Relaxed structures: V5Se4

The amount of Si in V5Se4 was varied, by putting it in place of one V atom (12-fold site) in cells of 27, 18 and 9 atoms. In each cell the atoms and the lattice relaxed.

V5Se4 (I4/m), relaxed in r2SCAN+D3(BJ):
{"group": "I4/m", "cell": {"a": 9.195, "c": 3.311}, "sites": [["Se", "8h", 0.0633, 0.2784, 0], ["V", "2a", 0, 0, 0], ["V", "8h", 0.1182, 0.808, 0.5]]}

V5Se4 (I4/m), relaxed in HSE12:
{"group": "I4/m", "cell": {"a": 9.189, "c": 3.266}, "sites": [["Se", "8h", 0.0634, 0.7215, 0], ["V", "2a", 0, 0, 0], ["V", "8h", 0.1196, 0.1941, 0.5]]}

Si substituting for V (12-fold site) in V5Se4 (I4/m), 6.67% Si, relaxed in r2SCAN:
{"group": "I4/m", "cell": {"a": 9.4, "c": 10.316}, "sites": [["Se", "8h", 0.0844, 0.6918, 0], ["Se", "16i", 0.0733, 0.7404, 0.3226], ["Si", "2a", 0, 0, 0], ["V", "4e", 0, 0, 0.2848], ["V", "8h", 0.0862, 0.1607, 0.5], ["V", "16i", 0.106, 0.1855, 0.1346]]}

Si substituting for V (12-fold site) in V5Se4 (I4/m), 6.67% Si, relaxed in PBEsol:
{"group": "I4/m", "cell": {"a": 9.196, "c": 9.916}, "sites": [["Se", "8h", 0.0693, 0.6873, 0], ["Se", "16i", 0.0634, 0.7337, 0.324], ["Si", "2a", 0, 0, 0], ["V", "4e", 0, 0, 0.2901], ["V", "8h", 0.1075, 0.1745, 0.5], ["V", "16i", 0.124, 0.1929, 0.1408]]}

Si substituting for V (12-fold site) in V5Se4 (I4/m), 6.67% Si, relaxed in r2SCAN+D3(BJ):
{"group": "I4/m", "cell": {"a": 9.29, "c": 10.212}, "sites": [["Se", "8h", 0.0797, 0.6868, 0], ["Se", "16i", 0.0706, 0.738, 0.3219], ["Si", "2a", 0, 0, 0], ["V", "4e", 0, 0, 0.2824], ["V", "8h", 0.0894, 0.1615, 0.5], ["V", "16i", 0.111, 0.1875, 0.1341]]}

Si substituting for V (12-fold site) in V5Se4 (I4/m), 6.67% Si, relaxed in HSE06:
{"group": "I4/m", "cell": {"a": 9.382, "c": 10.238}, "sites": [["Se", "8h", 0.0864, 0.6901, 0], ["Se", "16i", 0.0732, 0.7417, 0.3218], ["Si", "2a", 0, 0, 0], ["V", "4e", 0, 0, 0.2825], ["V", "8h", 0.0842, 0.1575, 0.5], ["V", "16i", 0.1039, 0.1843, 0.1323]]}

Si substituting for V (12-fold site) in V5Se4 (I4/m), 6.67% Si, relaxed in HSE12:
{"group": "I4/m", "cell": {"a": 9.397, "c": 10.231}, "sites": [["Se", "8h", 0.0882, 0.6906, 0], ["Se", "16i", 0.0741, 0.7427, 0.3219], ["Si", "2a", 0, 0, 0], ["V", "4e", 0, 0, 0.2816], ["V", "8h", 0.0824, 0.1565, 0.5], ["V", "16i", 0.1019, 0.1834, 0.1315]]}

Si substituting for V (12-fold site) in V5Se4 (I4/m), 10% Si, relaxed in r2SCAN:
18
Lattice="-0.0276 0.0069 -6.7903 4.8007 -4.7897 1.7215 -4.7977 -4.7833 -1.712" pbc="T T T"
V -3.173 -5.622 -7.01
Se -0.872 -6.767 -6.818
V 0.81 -7.917 -5.274
V -0.914 -1.637 -5.29
Se 1.982 -5.639 -5.067
Se -2.356 -4.054 -5.097
V 3.113 -3.888 -3.573
Se -0.75 -7.116 -3.366
Se 0.725 -2.45 -3.415
V -0.014 0.003 -3.395
V -3.138 -5.678 -3.208
Se 2.331 -5.512 -1.684
Se -2.006 -3.927 -1.714
V 0.89 -7.929 -1.491
V -0.835 -1.649 -1.507
Se 0.847 -2.799 0.037
Si 0 0 0
V 3.149 -3.945 0.229

Si substituting for V (12-fold site) in V5Se4 (I4/m), 10% Si, relaxed in PBEsol:
18
Lattice="-0.0227 0.0105 -6.5551 4.6305 -4.6325 1.6619 -4.627 -4.6237 -1.6472" pbc="T T T"
V -2.934 -5.677 -6.747
Se -0.649 -6.467 -6.582
V 1.03 -7.558 -5.08
V -1.12 -1.723 -5.089
Se 1.816 -5.261 -4.877
Se -2.185 -4.021 -4.92
V 2.9 -3.548 -3.446
Se 0.599 -2.444 -3.297
V -0.011 0.005 -3.278
Se -0.619 -6.801 -3.243
V -2.919 -5.698 -3.095
Se -1.835 -3.985 -1.664
Se 2.166 -5.225 -1.621
V 1.101 -7.523 -1.451
V -1.049 -1.688 -1.461
Se 0.629 -2.779 0.042
Si 0 0 0
V 2.914 -3.569 0.207

Si substituting for V (12-fold site) in V5Se4 (I4/m), 10% Si, relaxed in r2SCAN+D3(BJ):
18
Lattice="-0.0392 0.0065 -6.7409 4.7373 -4.7191 1.7172 -4.7221 -4.7007 -1.7083" pbc="T T T"
V -3.113 -5.582 -6.973
Se -0.805 -6.611 -6.771
V -0.96 -1.621 -5.251
V 0.845 -7.787 -5.236
Se -2.287 -4.005 -5.072
Se 1.898 -5.497 -5.015
V 3.047 -3.78 -3.542
Se 0.692 -2.446 -3.393
V -0.02 0.003 -3.37
Se -0.716 -6.968 -3.339
V -3.071 -5.634 -3.19
Se 2.263 -5.408 -1.66
Se -1.922 -3.916 -1.717
V 0.936 -7.792 -1.481
V -0.869 -1.627 -1.496
Se 0.781 -2.803 0.04
Si 0 0 0
V 3.089 -3.831 0.241

Si substituting for V (12-fold site) in V5Se4 (I4/m), 10% Si, relaxed in HSE06:
18
Lattice="-0.0278 0.0055 -6.7548 4.7933 -4.7866 1.7117 -4.794 -4.7845 -1.7042" pbc="T T T"
V -3.193 -5.589 -6.974
Se -0.907 -6.786 -6.786
V 0.773 -7.933 -5.253
V -0.885 -1.614 -5.266
Se -2.362 -4.05 -5.071
Se 1.99 -5.667 -5.049
V 3.129 -3.923 -3.556
Se -0.755 -7.126 -3.351
Se 0.727 -2.44 -3.396
V -0.014 0.003 -3.377
V -3.157 -5.642 -3.191
Se 2.334 -5.515 -1.677
Se -2.018 -3.898 -1.698
V 0.856 -7.951 -1.481
V -0.802 -1.633 -1.494
Se 0.878 -2.78 0.039
Si 0 0 0
V 3.164 -3.977 0.226

Si substituting for V (12-fold site) in V5Se4 (I4/m), 10% Si, relaxed in HSE12:
18
Lattice="-0.029 0.0068 -6.7437 4.7941 -4.7848 1.7107 -4.7956 -4.7829 -1.7013" pbc="T T T"
V -3.203 -5.576 -6.965
Se -0.919 -6.785 -6.774
V -0.875 -1.607 -5.26
V 0.758 -7.935 -5.245
Se -2.368 -4.047 -5.061
Se 1.996 -5.675 -5.041
V 3.135 -3.93 -3.552
Se 0.727 -2.437 -3.391
V -0.014 0.003 -3.372
Se -0.758 -7.124 -3.344
V -3.165 -5.63 -3.183
Se 2.338 -5.514 -1.674
Se -2.027 -3.885 -1.693
V 0.845 -7.954 -1.475
V -0.789 -1.626 -1.489
Se 0.888 -2.776 0.04
Si 0 0 0
V 3.173 -3.985 0.23

Si substituting for V (12-fold site) in V5Se4 (I4/m), 20% Si, relaxed in r2SCAN:
{"group": "I4/m", "cell": {"a": 9.824, "c": 3.237}, "sites": [["Se", "8h", 0.1003, 0.724, 0], ["Si", "2a", 0, 0, 0], ["V", "8h", 0.0786, 0.1745, 0.5]]}

Si substituting for V (12-fold site) in V5Se4 (I4/m), 20% Si, relaxed in PBEsol:
{"group": "I4/m", "cell": {"a": 9.749, "c": 3.167}, "sites": [["Se", "8h", 0.1006, 0.2771, 0], ["Si", "2a", 0, 0, 0], ["V", "8h", 0.0793, 0.8224, 0.5]]}

Si substituting for V (12-fold site) in V5Se4 (I4/m), 20% Si, relaxed in r2SCAN+D3(BJ):
{"group": "I4/m", "cell": {"a": 9.737, "c": 3.212}, "sites": [["Se", "8h", 0.099, 0.7217, 0], ["Si", "2a", 0, 0, 0], ["V", "8h", 0.0794, 0.1755, 0.5]]}

Si substituting for V (12-fold site) in V5Se4 (I4/m), 20% Si, relaxed in HSE06:
{"group": "I4/m", "cell": {"a": 9.828, "c": 3.189}, "sites": [["Se", "8h", 0.1027, 0.2749, 0], ["Si", "2a", 0, 0, 0], ["V", "8h", 0.0776, 0.8264, 0.5]]}

Si substituting for V (12-fold site) in V5Se4 (I4/m), 20% Si, relaxed in HSE12:
{"group": "I4/m", "cell": {"a": 9.821, "c": 3.182}, "sites": [["Se", "8h", 0.1029, 0.7253, 0], ["Si", "2a", 0, 0, 0], ["V", "8h", 0.0774, 0.1731, 0.5]]}
